Relaxed structures: Ti2MoAlC2

In Ti2MoAlC2, one Al atom in 8 was replaced by Ga or In. All runs used one cell of 48 atoms, in which the atoms and the lattice relaxed.

Ti2MoAlC2 (P63mc), relaxed in PBEsol:
{"group": "P6_3mc", "cell": {"a": 3.022, "c": 18.404}, "sites": [["Al", "2a", 0, 0, 0.2514], ["C", "2b", "1/3", "2/3", 0.0696], ["C", "2b", "1/3", "2/3", 0.4318], ["Mo", "2b", "1/3", "2/3", 0.8695], ["Ti", "2a", 0, 0, 0.4987], ["Ti", "2b", "1/3", "2/3", 0.6289]]}

Ti2MoAlC2 (P63mc), relaxed in HSE06:
{"group": "P6_3mc", "cell": {"a": 3.025, "c": 18.423}, "sites": [["Al", "2a", 0, 0, 0.252], ["C", "2b", "1/3", "2/3", 0.0697], ["C", "2b", "1/3", "2/3", 0.4318], ["Mo", "2b", "1/3", "2/3", 0.8694], ["Ti", "2a", 0, 0, 0.4981], ["Ti", "2b", "1/3", "2/3", 0.6288]]}

Ti2MoAlC2 (P63mc), relaxed in HSE12:
{"group": "P6_3mc", "cell": {"a": 3.02, "c": 18.393}, "sites": [["Al", "2a", 0, 0, 0.2479], ["C", "2b", "1/3", "2/3", 0.0681], ["C", "2b", "1/3", "2/3", 0.4302], ["Mo", "2b", "1/3", "2/3", 0.6306], ["Ti", "2a", 0, 0, 0.002], ["Ti", "2b", "1/3", "2/3", 0.8712]]}

Ga substituting for Al in Ti2MoAlC2 (P63mc), 1 in 8, relaxed in r2SCAN:
{"group": "P3m1", "cell": {"a": 6.083, "c": 18.485}, "sites": [["Al", "1a", 0, 0, 0.2518], ["Al", "3d", 0, 0.5, 0.2518], ["Al", "3d", 0.5003, 0.0006, 0.7517], ["C", "1b", "1/3", "2/3", 0.5704], ["C", "1b", "1/3", "2/3", 0.9308], ["C", "1c", "2/3", "1/3", 0.0695], ["C", "1c", "2/3", "1/3", 0.432], ["C", "3d", 0.1667, 0.3333, 0.0696], ["C", "3d", 0.1667, 0.3333, 0.432], ["C", "3d", 0.333, 0.1665, 0.5704], ["C", "3d", 0.3332, 0.1666, 0.9313], ["Ga", "1a", 0, 0, 0.7499], ["Mo", "1b", "1/3", "2/3", 0.3694], ["Mo", "1c", "2/3", "1/3", 0.8688], ["Mo", "3d", 0.1661, 0.3321, 0.8686], ["Mo", "3d", 0.3334, 0.1667, 0.3694], ["Ti", "1a", 0, 0, 0.499], ["Ti", "1a", 0, 0, 0.9983], ["Ti", "1b", "1/3", "2/3", 0.1289], ["Ti", "1c", "2/3", "1/3", 0.6293], ["Ti", "3d", 0.0002, 0.5001, 0.9981], ["Ti", "3d", 0.0003, 0.5001, 0.4989], ["Ti", "3d", 0.1668, 0.3335, 0.6299], ["Ti", "3d", 0.3334, 0.1667, 0.1289]]}

Ga substituting for Al in Ti2MoAlC2 (P63mc), 1 in 8, relaxed in PBEsol:
{"group": "P3m1", "cell": {"a": 6.046, "c": 18.371}, "sites": [["Al", "1a", 0, 0, 0.2515], ["Al", "3d", 0, 0.5, 0.2515], ["Al", "3d", 0.5005, 0.0009, 0.7514], ["C", "1b", "1/3", "2/3", 0.5702], ["C", "1b", "1/3", "2/3", 0.9309], ["C", "1c", "2/3", "1/3", 0.0693], ["C", "1c", "2/3", "1/3", 0.4322], ["C", "3d", 0.1667, 0.3333, 0.0693], ["C", "3d", 0.1667, 0.3333, 0.4321], ["C", "3d", 0.333, 0.1665, 0.5702], ["C", "3d", 0.3332, 0.1666, 0.9314], ["Ga", "1a", 0, 0, 0.7498], ["Mo", "1b", "1/3", "2/3", 0.3697], ["Mo", "1c", "2/3", "1/3", 0.8692], ["Mo", "3d", 0.166, 0.332, 0.8689], ["Mo", "3d", 0.3334, 0.1667, 0.3698], ["Ti", "1a", 0, 0, 0.4992], ["Ti", "1a", 0, 0, 0.9985], ["Ti", "1b", "1/3", "2/3", 0.1287], ["Ti", "1c", "2/3", "1/3", 0.6291], ["Ti", "3d", 0.0002, 0.5001, 0.9983], ["Ti", "3d", 0.0003, 0.5002, 0.4992], ["Ti", "3d", "1/6", 0.3333, 0.6298], ["Ti", "3d", 0.3334, 0.1667, 0.1288]]}

Ga substituting for Al in Ti2MoAlC2 (P63mc), 1 in 8, relaxed in HSE06:
{"group": "P3m1", "cell": {"a": 6.053, "c": 18.395}, "sites": [["Al", "1a", 0, 0, 0.2521], ["Al", "3d", 0.5, 0, 0.2521], ["Al", "3d", 0.5003, 0.0007, 0.7521], ["C", "1b", "1/3", "2/3", 0.5702], ["C", "1b", "1/3", "2/3", 0.9311], ["C", "1c", "2/3", "1/3", 0.0695], ["C", "1c", "2/3", "1/3", 0.4321], ["C", "3d", 0.1667, 0.3333, 0.0696], ["C", "3d", 0.1667, 0.3333, 0.4321], ["C", "3d", 0.3331, 0.1665, 0.5702], ["C", "3d", 0.3332, 0.1666, 0.9315], ["Ga", "1a", 0, 0, 0.7503], ["Mo", "1b", "1/3", "2/3", 0.3696], ["Mo", "1c", "2/3", "1/3", 0.8692], ["Mo", "3d", 0.166, 0.332, 0.869], ["Mo", "3d", 0.3335, 0.1667, 0.3697], ["Ti", "1a", 0, 0, 0.4986], ["Ti", "1a", 0, 0, 0.998], ["Ti", "1b", "1/3", "2/3", 0.1286], ["Ti", "1c", "2/3", "1/3", 0.6288], ["Ti", "3d", 0.0002, 0.5001, 0.9978], ["Ti", "3d", 0.0003, 0.5001, 0.4984], ["Ti", "3d", 0.1668, 0.3337, 0.6294], ["Ti", "3d", 0.3334, 0.1667, 0.1287]]}

Ga substituting for Al in Ti2MoAlC2 (P63mc), 1 in 8, relaxed in HSE12:
{"group": "P3m1", "cell": {"a": 6.042, "c": 18.364}, "sites": [["Al", "1a", 0, 0, 0.2521], ["Al", "3d", 0.5, 0, 0.2521], ["Al", "3d", 0.5003, 0.0007, 0.7521], ["C", "1b", "1/3", "2/3", 0.5702], ["C", "1b", "1/3", "2/3", 0.9312], ["C", "1c", "2/3", "1/3", 0.0695], ["C", "1c", "2/3", "1/3", 0.4322], ["C", "3d", 0.1667, 0.3333, 0.0696], ["C", "3d", 0.1667, 0.3333, 0.4321], ["C", "3d", 0.3331, 0.1665, 0.5703], ["C", "3d", 0.3331, 0.1666, 0.9316], ["Ga", "1a", 0, 0, 0.7504], ["Mo", "1b", "1/3", "2/3", 0.3696], ["Mo", "1c", "2/3", "1/3", 0.8692], ["Mo", "3d", 0.1659, 0.3319, 0.8689], ["Mo", "3d", 0.3335, 0.1668, 0.3696], ["Ti", "1a", 0, 0, 0.4985], ["Ti", "1a", 0, 0, 0.9979], ["Ti", "1b", "1/3", "2/3", 0.1287], ["Ti", "1c", "2/3", "1/3", 0.6288], ["Ti", "3d", 0.0002, 0.5001, 0.9977], ["Ti", "3d", 0.0003, 0.5001, 0.4983], ["Ti", "3d", 0.1669, 0.3337, 0.6295], ["Ti", "3d", 0.3334, 0.1667, 0.1287]]}

In substituting for Al in Ti2MoAlC2 (P63mc), 1 in 8, relaxed in r2SCAN:
{"group": "P3m1", "cell": {"a": 6.094, "c": 18.594}, "sites": [["Al", "1a", 0, 0, 0.2518], ["Al", "3d", 0.0001, 0.5001, 0.2518], ["Al", "3d", 0.0028, 0.5014, 0.7524], ["C", "1b", "1/3", "2/3", 0.5676], ["C", "1b", "1/3", "2/3", 0.9337], ["C", "1c", "2/3", "1/3", 0.0709], ["C", "1c", "2/3", "1/3", 0.4306], ["C", "3d", 0.1666, 0.3332, 0.0709], ["C", "3d", 0.1666, 0.3333, 0.4306], ["C", "3d", 0.3338, 0.1669, 0.9332], ["C", "3d", 0.3338, 0.1669, 0.5685], ["In", "1a", 0, 0, 0.7489], ["Mo", "1b", "1/3", "2/3", 0.3687], ["Mo", "1c", "2/3", "1/3", 0.8702], ["Mo", "3d", 0.1678, 0.3355, 0.8719], ["Mo", "3d", 0.3333, 0.1666, 0.3687], ["Ti", "1a", 0, 0, 0.4973], ["Ti", "1a", 0, 0, 0.9998], ["Ti", "1b", "1/3", "2/3", 0.1297], ["Ti", "1c", "2/3", "1/3", 0.6277], ["Ti", "3d", 0.1681, 0.3362, 0.6264], ["Ti", "3d", 0.3333, 0.1667, 0.1298], ["Ti", "3d", 0.5003, 0.0005, 0.9999], ["Ti", "3d", 0.5003, 0.0006, 0.497]]}

In substituting for Al in Ti2MoAlC2 (P63mc), 1 in 8, relaxed in PBEsol:
{"group": "P3m1", "cell": {"a": 6.057, "c": 18.475}, "sites": [["Al", "1a", 0, 0, 0.2515], ["Al", "3d", 0.0001, 0.5, 0.2515], ["Al", "3d", 0.0021, 0.501, 0.7521], ["C", "1b", "1/3", "2/3", 0.5674], ["C", "1b", "1/3", "2/3", 0.9338], ["C", "1c", "2/3", "1/3", 0.0706], ["C", "1c", "2/3", "1/3", 0.4307], ["C", "3d", 0.1666, 0.3332, 0.0706], ["C", "3d", 0.1666, 0.3333, 0.4308], ["C", "3d", 0.3338, 0.1669, 0.5683], ["C", "3d", 0.3338, 0.1669, 0.9333], ["In", "1a", 0, 0, 0.7488], ["Mo", "1b", "1/3", "2/3", 0.369], ["Mo", "1c", "2/3", "1/3", 0.8706], ["Mo", "3d", 0.1676, 0.3352, 0.8721], ["Mo", "3d", 0.3333, 0.1666, 0.369], ["Ti", "1a", 0, 0, 0.4976], ["Ti", "1a", 0, 0, 0.9999], ["Ti", "1b", "1/3", "2/3", 0.1295], ["Ti", "1c", "2/3", "1/3", 0.6275], ["Ti", "3d", 0.1681, 0.3361, 0.6264], ["Ti", "3d", 0.3333, 0.1667, 0.1295], ["Ti", "3d", 0.5002, 0.0005, 0.0001], ["Ti", "3d", 0.5002, 0.0005, 0.4973]]}

In substituting for Al in Ti2MoAlC2 (P63mc), 1 in 8, relaxed in HSE06:
{"group": "P3m1", "cell": {"a": 6.063, "c": 18.502}, "sites": [["Al", "1a", 0, 0, 0.2521], ["Al", "3d", 0.0001, 0.5001, 0.2521], ["Al", "3d", 0.0024, 0.5012, 0.7528], ["C", "1b", "1/3", "2/3", 0.5675], ["C", "1b", "1/3", "2/3", 0.9339], ["C", "1c", "2/3", "1/3", 0.0709], ["C", "1c", "2/3", "1/3", 0.4307], ["C", "3d", 0.1666, 0.3332, 0.0708], ["C", "3d", 0.1666, 0.3332, 0.4308], ["C", "3d", 0.3338, 0.1669, 0.5684], ["C", "3d", 0.3339, 0.1669, 0.9334], ["In", "1a", 0, 0, 0.7492], ["Mo", "1b", "1/3", "2/3", 0.3689], ["Mo", "1c", "2/3", "1/3", 0.8706], ["Mo", "3d", 0.1676, 0.3353, 0.8722], ["Mo", "3d", 0.3333, 0.1667, 0.3689], ["Ti", "1a", 0, 0, 0.4969], ["Ti", "1a", 0, 0, 0.9994], ["Ti", "1b", "1/3", "2/3", 0.1294], ["Ti", "1c", "2/3", "1/3", 0.6272], ["Ti", "3d", 0.1681, 0.3363, 0.6261], ["Ti", "3d", 0.3333, 0.1667, 0.1294], ["Ti", "3d", 0.5002, 0.0005, 0.9995], ["Ti", "3d", 0.5003, 0.0005, 0.4966]]}

In substituting for Al in Ti2MoAlC2 (P63mc), 1 in 8, relaxed in HSE12:
{"group": "P3m1", "cell": {"a": 6.053, "c": 18.471}, "sites": [["Al", "1a", 0, 0, 0.2521], ["Al", "3d", 0.0002, 0.5001, 0.2522], ["Al", "3d", 0.0024, 0.5012, 0.7528], ["C", "1b", "1/3", "2/3", 0.5675], ["C", "1b", "1/3", "2/3", 0.934], ["C", "1c", "2/3", "1/3", 0.0709], ["C", "1c", "2/3", "1/3", 0.4308], ["C", "3d", 0.1666, 0.3332, 0.0708], ["C", "3d", 0.1666, 0.3332, 0.4309], ["C", "3d", 0.3338, 0.1669, 0.5684], ["C", "3d", 0.3339, 0.1669, 0.9335], ["In", "1a", 0, 0, 0.7493], ["Mo", "1b", "1/3", "2/3", 0.3689], ["Mo", "1c", "2/3", "1/3", 0.8706], ["Mo", "3d", 0.1676, 0.3352, 0.8721], ["Mo", "3d", 0.3334, 0.1667, 0.3689], ["Ti", "1a", 0, 0, 0.4968], ["Ti", "1a", 0, 0, 0.9993], ["Ti", "1b", "1/3", "2/3", 0.1294], ["Ti", "1c", "2/3", "1/3", 0.6273], ["Ti", "3d", 0.1682, 0.3363, 0.6261], ["Ti", "3d", 0.3333, 0.1667, 0.1295], ["Ti", "3d", 0.5002, 0.0004, 0.9994], ["Ti", "3d", 0.5003, 0.0005, 0.4965]]}
